Relaxed structures: Pb3O4

In Pb3O4, one Pb atom in 12 (site 2 of 2) was replaced by Cr or Ru. All runs used one cell of 28 atoms, in which the atoms and the lattice relaxed.

Pb3O4 (Pbam), relaxed in LDA (VASP):
{"group": "Pbam", "cell": {"a": 6.596, "b": 9.836, "c": 3.411}, "sites": [["O", "4g", 0.1497, 0.1967, 0], ["O", "4h", 0.171, 0.9114, 0.5], ["Pb", "2a", 0, 0, 0], ["Pb", "4h", 0.0297, 0.6868, 0.5]]}

Pb3O4 (Pbam), relaxed in optB88-vdW (CP2K):
{"group": "Pbam", "cell": {"a": 6.945, "b": 10.183, "c": 3.535}, "sites": [["O", "4g", 0.1488, 0.1922, 0], ["O", "4h", 0.1632, 0.911, 0.5], ["Pb", "2a", 0, 0, 0], ["Pb", "4h", 0.0101, 0.6908, 0.5]]}

Ru substituting for Pb (site 2 of 2) in Pb3O4 (Pbam), 1 in 12, relaxed in HSE06 (our DFT code) (doubtful: the result may have an error that comes from the set-up or the analysis):
28
Lattice="0 0 6.919 7.126 -0.1 3.4595 -0.1518 9.9851 0" pbc="T T T"
Pb 0.122 3.132 1.73
O 2.448 3.909 1.73
Pb 3.192 7.991 1.73
O 0.883 9.018 1.73
O 2.278 6.793 3.445
O 1.252 1.87 3.528
O 4.542 3.179 3.548
Pb 3.357 4.955 3.478
O 5.835 8.013 3.451
Pb -0.126 9.943 3.454
O 6.12 0.968 5.189
Pb 3.871 1.775 5.189
Ru 0.801 2.581 5.189
O 2.176 4.122 5.189
O 4.385 5.876 5.189
Pb 6.66 6.801 5.189
Pb 3.102 8.026 5.189
O 0.899 8.924 5.189
O 4.542 3.179 6.831
O 1.252 1.87 6.851
Pb 3.357 4.955 6.9
O 2.278 6.793 6.934
O 5.835 8.013 6.928
Pb -0.126 9.943 6.924
O 6.447 1.218 8.649
Pb 3.905 1.997 8.649
O 4.377 5.893 8.649
Pb 6.699 6.741 8.649

Ru substituting for Pb (site 2 of 2) in Pb3O4 (Pbam), 1 in 12, relaxed in PBEsol (our DFT code) (doubtful: the result may have an error that comes from the set-up or the analysis):
28
Lattice="0 0 6.9743 6.8238 -0.0942 3.4871 -0.1359 10.0653 0" pbc="T T T"
O 2.251 3.947 1.744
Pb 3.289 8.051 1.744
O 0.963 9.091 1.744
Pb 3.209 4.981 3.492
O 2.212 6.89 3.466
O 5.591 7.97 3.489
Pb -0.115 9.996 3.489
O 1.205 2.047 3.612
O 4.302 3.109 3.639
O 5.788 1.035 5.231
Pb 3.567 1.608 5.231
Ru 0.704 2.696 5.231
Pb 6.564 3.174 5.231
O 1.797 4.32 5.231
O 4.288 5.805 5.231
Pb 6.633 6.853 5.231
Pb 3.215 8.06 5.231
O 1.016 9.013 5.231
O 1.205 2.047 6.85
O 4.302 3.109 6.823
Pb 3.209 4.981 6.969
O 2.212 6.89 6.996
O 5.591 7.97 6.973
Pb -0.115 9.996 6.973
O 6.106 1.392 8.718
Pb 3.569 1.998 8.718
O 4.293 5.859 8.718
Pb 6.645 6.77 8.718

Ru substituting for Pb (site 2 of 2) in Pb3O4 (Pbam), 1 in 12, relaxed in r2SCAN (our DFT code) (doubtful: the result may have an error that comes from the set-up or the analysis):
28
Lattice="0 0 6.9799 6.9687 -0.0996 3.49 -0.1469 10.058 0" pbc="T T T"
O 2.337 3.939 1.745
Pb 3.247 8.051 1.745
O 0.925 9.071 1.745
Pb 3.279 4.985 3.502
O 2.254 6.872 3.469
O 5.711 7.967 3.487
Pb -0.128 9.983 3.492
O 1.234 2.01 3.606
O 4.402 3.142 3.609
O 5.948 1.041 5.235
Pb 3.744 1.678 5.235
Ru 0.734 2.674 5.235
Pb 6.892 3.132 5.235
O 1.943 4.259 5.235
O 4.335 5.838 5.235
Pb 6.656 6.826 5.235
Pb 3.163 8.071 5.235
O 0.97 8.977 5.235
O 1.234 2.01 6.863
O 4.402 3.142 6.861
Pb 3.279 4.985 6.968
O 2.254 6.872 7.001
O 5.711 7.967 6.983
Pb -0.128 9.983 6.978
O 6.26 1.371 8.725
Pb 3.7 2.003 8.725
O 4.333 5.882 8.725
Pb 6.672 6.742 8.725

Ru substituting for Pb (site 2 of 2) in Pb3O4 (Pbam), 1 in 12, relaxed in LDA (VASP) (doubtful: the result may have an error that comes from the set-up or the analysis):
28
Lattice="0 0 6.8918 6.5929 -0.0967 3.4459 -0.1364 9.9367 0" pbc="T T T"
O 2.12 3.912 1.723
Pb -0.03 6.833 1.723
O 0.988 9.007 1.723
O 2.134 6.857 3.427
Pb -0.123 9.886 3.445
O 1.102 2.039 3.545
Pb 3.096 4.914 3.451
O 5.402 7.847 3.458
O 4.142 3.007 3.612
O 5.544 0.944 5.169
Pb 3.297 1.521 5.169
Ru 0.585 2.696 5.169
Pb 6.221 3.143 5.169
O 1.679 4.324 5.169
O 4.213 5.734 5.169
Pb -0.033 6.763 5.169
Pb 3.271 7.975 5.169
O 1.024 8.961 5.169
O 4.142 3.007 6.726
O 1.102 2.039 6.793
Pb 3.096 4.914 6.887
O 2.134 6.857 6.911
O 5.402 7.847 6.879
Pb -0.123 9.886 6.893
O 5.813 1.293 8.615
Pb 3.36 1.916 8.615
O 4.201 5.78 8.615
Pb 3.307 7.988 8.615

Ru substituting for Pb (site 2 of 2) in Pb3O4 (Pbam), 1 in 12, relaxed in r2SCAN+rVV10 (our DFT code) (doubtful: the result may have an error that comes from the set-up or the analysis):
28
Lattice="0 0 6.9345 6.8009 -0.0949 3.4673 -0.138 9.9604 0" pbc="T T T"
O 2.238 3.933 1.734
O 0.966 9.023 1.734
O 2.23 6.85 3.445
Pb 3.203 4.935 3.477
O 5.607 7.872 3.471
Pb -0.12 9.897 3.469
O 1.147 2.016 3.569
O 4.279 3.065 3.602
O 5.752 0.977 5.201
Pb 3.525 1.608 5.201
Ru 0.629 2.684 5.201
Pb 6.586 3.127 5.201
O 1.846 4.279 5.201
O 4.293 5.764 5.201
Pb 6.63 6.744 5.201
Pb 3.218 8.012 5.201
O 1.001 8.946 5.201
O 1.147 2.016 6.832
O 4.279 3.065 6.8
Pb 3.203 4.935 6.925
O 5.607 7.872 6.931
Pb -0.12 9.897 6.933
O 2.23 6.85 6.957
O 6.027 1.305 8.668
Pb 3.533 1.939 8.668
O 4.291 5.809 8.668
Pb 6.625 6.647 8.668
Pb 3.291 8.011 8.668

Ru substituting for Pb (site 2 of 2) in Pb3O4 (Pbam), 1 in 12, relaxed in optB88-vdW (CP2K) (doubtful: the result may have an error that comes from the set-up or the analysis):
28
Lattice="0 0 7.1821 6.976 -0.0918 3.591 -0.1326 10.3012 0" pbc="T T T"
O 2.31 4.033 1.796
Pb 3.35 8.237 1.796
O 0.99 9.287 1.796
Pb 3.28 5.096 3.592
O 2.262 7.049 3.562
O 5.716 8.164 3.597
Pb -0.089 10.226 3.592
O 1.243 2.129 3.744
O 4.392 3.177 3.747
O 5.951 1.091 5.387
Pb 3.692 1.64 5.387
Ru 0.708 2.773 5.387
Pb 6.747 3.269 5.387
O 1.803 4.413 5.387
O 4.357 5.918 5.387
Pb 6.773 7.031 5.387
Pb 3.272 8.233 5.387
O 1.039 9.204 5.387
O 1.243 2.129 7.029
O 4.392 3.177 7.026
Pb 3.28 5.096 7.182
O 2.262 7.049 7.211
O 5.716 8.164 7.176
Pb -0.089 10.226 7.181
O 6.242 1.46 8.978
Pb 3.681 2.055 8.978
O 4.382 5.987 8.978
Pb 6.77 6.918 8.978
